Li12TaBi3O16 (R3m)

This crystal was built from Li3NbO4 (I-43m) by replacing Nb by Bi, then replacing 25% of the Bi by Ta in an ordered pattern.

Structure relaxed by HSE06 in our DFT code. Relaxed separately: r2SCAN (our DFT code) and the machine-learned potential MACE-MPA-0.

Computing times, on virtual CPUs of a shared AMD EPYC server
Method | k-points | One run
HSE06 (our DFT code) | 4×4×4 | 1.8 min on 4 CPUs
r2SCAN (our DFT code) | 4×4×4 | 83 s on 1 CPU
SCAN (VASP) | 4×4×4 | not given
TASK (VASP) | 4×4×4 | not given
PBEsol0 (our DFT code) | 2×2×2 | 66 s on 1 CPU
MACE-MPA-0 | n/a | under 1 s on 1 CPU
One run is the wall time to compute the 32-atom cell from scratch, at fixed geometry with those k-points, plus any analysis of its bands, orbitals and charges, which differs between methods.

Spin-orbit coupling is left out of the properties listed below, though the crystal holds Bi.

Band gap (eV): HSE06 gives 3.38, r2SCAN gives 2.16
Formation energy (eV/atom): HSE06 gives −1.769, r2SCAN gives −1.911, MACE-MPA-0 gives −1.899
Volume per atom (Å³): HSE06 gives 9.95, r2SCAN gives 9.99, MACE-MPA-0 gives 10.50
Bulk modulus (GPa): MACE-MPA-0 gives 84
Harmonic-mean electron mass (m_e): HSE06 gives 0.692, r2SCAN gives 0.686

In HSE06 the gap is nearly direct.

At 0 K, MACE-MPA-0 finds no imaginary vibration at the zone centre.

data_Li12TaBi3O16
_symmetry_space_group_name_H-M 'R3m'
_symmetry_Int_Tables_number 160
_cell_length_a 12.19
_cell_length_b 12.19
_cell_length_c 7.419
_cell_angle_alpha 90
_cell_angle_beta 90
_cell_angle_gamma 120
loop_
_atom_site_label
_atom_site_fract_x
_atom_site_fract_y
_atom_site_fract_z
Li1 0.0956 0.1911 0.4233
Li2 0.4119 0.0655 0.0699
Li3 0.1751 0.3502 0.1132
O1 0 0 0.2302
O2 0.5191 0.2596 0.2523
O3 0.5023 0.0046 0.2466
O4 0.0011 0.2465 0.2464
O5 0.1571 0.0786 0.5959
Ta1 0 0 0.7089
Bi1 0.1852 0.0926 0.0898

Ta has 6 O at 1.86 to 2.20 Å; Bi has 6 O at 2.00 to 2.22 Å.